Relaxed structures: CrRhNi2

In CrRhNi2, one Cr atom in 8 was replaced by V or Fe. All runs used one cell of 32 atoms, in which the atoms and the lattice relaxed.

CrRhNi2 (P4/mmm), spin-polarized, relaxed in PBEsol:
{"group": "P4/mmm", "cell": {"a": 3.565, "c": 3.623}, "sites": [["Cr", "1a", 0, 0, 0], ["Ni", "2e", 0, 0.5, 0.5], ["Rh", "1c", 0.5, 0.5, 0]]}

V substituting for Cr in CrRhNi2 (P4/mmm), 1 in 8, spin-polarized, relaxed in PBEsol:
{"group": "I4/mmm", "cell": {"a": 10.083, "c": 7.259}, "sites": [["Cr", "2b", 0, 0, 0.5], ["Cr", "4c", 0, 0.5, 0], ["Cr", "8h", 0.2496, 0.2496, 0], ["Ni", "16k", 0.1249, 0.3751, 0.25], ["Ni", "16m", 0.1251, 0.1251, 0.2499], ["Rh", "8i", 0, 0.2496, 0], ["Rh", "8j", 0, 0.2499, 0.5], ["V", "2a", 0, 0, 0]]}

Fe substituting for Cr in CrRhNi2 (P4/mmm), 1 in 8, spin-polarized, relaxed in PBEsol:
{"group": "I4/mmm", "cell": {"a": 10.078, "c": 7.242}, "sites": [["Cr", "2b", 0, 0, 0.5], ["Cr", "4c", 0, 0.5, 0], ["Cr", "8h", 0.2499, 0.2499, 0.5], ["Fe", "2a", 0, 0, 0], ["Ni", "16k", 0.1251, 0.3749, 0.25], ["Ni", "16m", 0.1254, 0.1254, 0.2495], ["Rh", "8i", 0, 0.2519, 0], ["Rh", "8j", 0, 0.2497, 0.5]]}
